Triclinic Cu2CdSnS2TeSe from first principles

Cu2CdSnS2TeSe was derived from Cu2CdSnS2Se2 (C2) by replacing 50% of the Se by Te in an ordered pattern.

How was it computed?
Structure relaxed by r2SCAN in our DFT code. Relaxed separately: the hybrid HSE06 (our DFT code) and PBEsol (our DFT code).

Computing times, on virtual CPUs of a shared Intel Xeon server
Method | k-points | One run
r2SCAN (our DFT code) | 5×5×5 | 4.6 min on 2 CPUs
PBEsol (our DFT code) | 5×5×5 | 2.8 min on 2 CPUs
SCAN (GPAW) | 5×5×5 | not given
TASK (VASP) | 5×5×5 | not given
r2SCANh (VASP) | 3×3×3 | not given
HSE06 (our DFT code) | 3×3×3 | 2.3 min on 2 CPUs
One run is the wall time to compute the 8-atom cell from scratch, at fixed geometry with those k-points, plus any analysis of its bands, orbitals and charges, which differs between methods. Semilocal runs correct the energies, forces and stresses of HSE06 (our DFT code) for a coarse k-mesh, and a single run's time leaves them out.

Spin-orbit coupling is left out of the properties listed below, though the crystal holds Te. The formation energy's elemental references include the S8 molecule. The HSE06 k-mesh is coarse, which can put its gap about 0.05 eV off.

Where are the atoms?
{"space_group": "P1 (No. 1)", "abc_angstrom": [5.8, 5.827, 6.984], "angles": [66.03, 65.73, 89.84], "sites": [["S", "1a", 0.3879, 0.389, 0.7285], ["S", "1a", 0.1175, 0.603, 0.2761], ["Cu", "1a", 0.267, 0.7132, 0.4918], ["Cu", "1a", 0.7448, 0.2969, 0.4901], ["Te", "1a", 0.8897, 0.8914, 0.7083], ["Se", "1a", 0.5957, 0.1151, 0.2863], ["Cd", "1a", 0.0118, 0.0029, 0.0131], ["Sn", "1a", 0.4774, 0.4885, 0.0059]]}

What does the calculation predict?
Method | Band gap (eV) | Formation energy (eV/atom) | Volume per atom (Å³) | Bulk modulus (GPa)
r2SCAN | 0.12 | −0.435 | 24.09 | n/a
HSE06 | 0.88 | −0.466 | 24.39 | n/a
PBEsol | 0.00 | −0.334 | 23.49 | 64

The r2SCAN gap is so narrow that the bands may be crossed or inverted.

What is known of its stability?
At 0 K, r2SCAN finds no imaginary vibration at the zone centre. Its r2SCAN energy of mixing from Cu2CdSnS2Se2 and Cu2CdSnS2Te2 in the C2 structure is +6 meV/atom.